Relaxed structures: Hf4CN3

One point defect at a time was put into Hf4CN3: C vacancy; N vacancy (site 4 of 4). The perfect cell has 48 atoms. Its lattice was held, and the atoms relaxed.

A neutral C vacancy in Hf4CN3 (C2/m), 48-atom cell, relaxed in r2SCAN:
47
Lattice="0 5.5831 0 -4.8351 2.7915 0 0 -1.861 21.0246" pbc="T T T"
N -4.834 2.791 0
N -1.613 2.791 0
Hf -1.612 0.93 1.301
Hf -3.223 3.722 1.301
Hf 0 3.722 1.301
N -3.223 1.861 2.604
N -0.002 1.861 2.603
N -1.61 4.653 2.603
Hf 0 0 3.891
Hf -1.612 2.792 3.891
Hf -3.223 5.583 3.897
N -1.609 0.933 5.181
N -3.223 3.72 5.181
N -0.003 3.724 5.181
Hf -3.223 1.864 6.561
Hf 0 1.86 6.561
Hf -1.612 4.652 6.561
C -4.83 2.796 7.857
C -1.617 2.796 7.857
C -3.223 5.578 7.854
Hf -1.61 0.932 9.155
Hf -3.223 3.722 9.194
Hf -0.001 3.724 9.155
N -3.223 1.851 10.522
N -0.008 1.868 10.522
N -1.603 4.659 10.522
Hf -0.074 -0.041 11.832
Hf -1.538 2.751 11.832
Hf -3.223 5.671 11.829
C -1.612 0.931 13.162
C 0 3.722 13.162
Hf -3.223 1.786 14.505
Hf -0.063 1.896 14.503
Hf -1.549 4.687 14.503
N -0.012 -0.009 15.844
N -1.6 2.783 15.844
N -3.223 5.596 15.844
Hf -1.61 0.929 17.131
Hf -3.223 3.723 17.077
Hf -0.002 3.72 17.131
N -3.223 1.877 18.416
N -4.821 4.643 18.417
N -1.626 4.643 18.417
Hf -0.002 -0.001 19.728
Hf -1.61 2.791 19.728
Hf -3.223 5.582 19.728
N -3.223 3.72 21.019

A neutral C vacancy in Hf4CN3 (C2/m), 48-atom cell, relaxed in PBEsol:
47
Lattice="0 5.5539 0 -4.8099 2.777 0 0 -1.8513 20.8875" pbc="T T T"
N -4.809 2.777 -0.001
N -1.605 2.777 -0.001
Hf -1.604 0.926 1.292
Hf -3.207 3.703 1.292
Hf 0 3.703 1.292
N -3.207 1.851 2.585
N -0.001 1.852 2.585
N -1.602 4.628 2.585
Hf -4.809 2.777 3.871
Hf -1.604 2.777 3.871
Hf -3.207 5.553 3.876
N -1.601 0.927 5.155
N -3.207 3.7 5.155
N -0.002 3.704 5.155
Hf -3.207 1.854 6.513
Hf -4.809 4.627 6.513
Hf -1.604 4.627 6.513
C -4.805 2.781 7.808
C -1.608 2.781 7.808
C -3.207 5.549 7.805
Hf -1.602 0.927 9.1
Hf -3.207 3.702 9.141
Hf -0.001 3.704 9.1
N -3.207 1.842 10.457
N -0.007 1.857 10.457
N -1.596 4.634 10.457
Hf -0.074 -0.041 11.746
Hf -1.529 2.736 11.746
Hf -3.207 5.641 11.744
C -1.603 0.926 13.077
C 0 3.703 13.077
Hf -3.207 1.773 14.417
Hf -0.066 1.889 14.415
Hf -1.537 4.666 14.415
N -0.008 -0.007 15.727
N -1.595 2.77 15.727
N -3.207 5.564 15.726
Hf -1.602 0.924 17.018
Hf -3.207 3.704 16.965
Hf -0.001 3.701 17.018
N -3.207 1.865 18.297
N -4.797 4.62 18.297
N -1.616 4.62 18.298
Hf -0.001 -0.001 19.599
Hf -1.602 2.776 19.599
Hf -3.207 5.553 19.598
N -3.207 3.701 20.884

A neutral N vacancy (site 4 of 4) in Hf4CN3 (C2/m), 48-atom cell, relaxed in r2SCAN:
{"group": "C2/m", "cell": {"a": 5.583, "b": 9.67, "c": 21.107, "beta": 95.06}, "sites": [["C", "4i", 0.1243, 0, 0.3736], ["C", "8j", 0.1245, 0.3334, 0.3736], ["Hf", "4i", 0.0613, 0, 0.1842], ["Hf", "4i", 0.0624, 0.5, 0.6879], ["Hf", "4i", 0.1813, 0.5, 0.0619], ["Hf", "4i", 0.1884, 0, 0.5646], ["Hf", "8j", 0.0612, 0.3333, 0.1843], ["Hf", "8j", 0.063, 0.1668, 0.6879], ["Hf", "8j", 0.1882, 0.3333, 0.5646], ["Hf", "8j", 0.19, 0.1694, 0.0618], ["N", "2d", 0, 0.5, 0.5], ["N", "4g", 0, 0.3332, 0], ["N", "4h", 0, 0.1668, 0.5], ["N", "4i", 0.1249, 0.5, 0.8752], ["N", "4i", 0.2494, 0, 0.7541], ["N", "8j", 0.1255, 0.1669, 0.8752], ["N", "8j", 0.2474, 0.1656, 0.246]]}

A neutral N vacancy (site 4 of 4) in Hf4CN3 (C2/m), 48-atom cell, relaxed in PBEsol:
{"group": "C2/m", "cell": {"a": 5.554, "b": 9.62, "c": 20.969, "beta": 95.07}, "sites": [["C", "4i", 0.1244, 0, 0.3737], ["C", "8j", 0.1245, 0.3334, 0.3737], ["Hf", "4i", 0.0614, 0, 0.1842], ["Hf", "4i", 0.0626, 0.5, 0.6882], ["Hf", "4i", 0.1788, 0.5, 0.0624], ["Hf", "4i", 0.1881, 0, 0.5643], ["Hf", "8j", 0.0615, 0.3333, 0.1848], ["Hf", "8j", 0.063, 0.1668, 0.6882], ["Hf", "8j", 0.1881, 0.3333, 0.5643], ["Hf", "8j", 0.1916, 0.1708, 0.0623], ["N", "2d", 0, 0.5, 0.5], ["N", "4g", 0, 0.3333, 0], ["N", "4h", 0, 0.1667, 0.5], ["N", "4i", 0.1257, 0.5, 0.8757], ["N", "4i", 0.2493, 0, 0.7537], ["N", "8j", 0.1252, 0.1665, 0.8757], ["N", "8j", 0.2477, 0.1656, 0.2464]]}
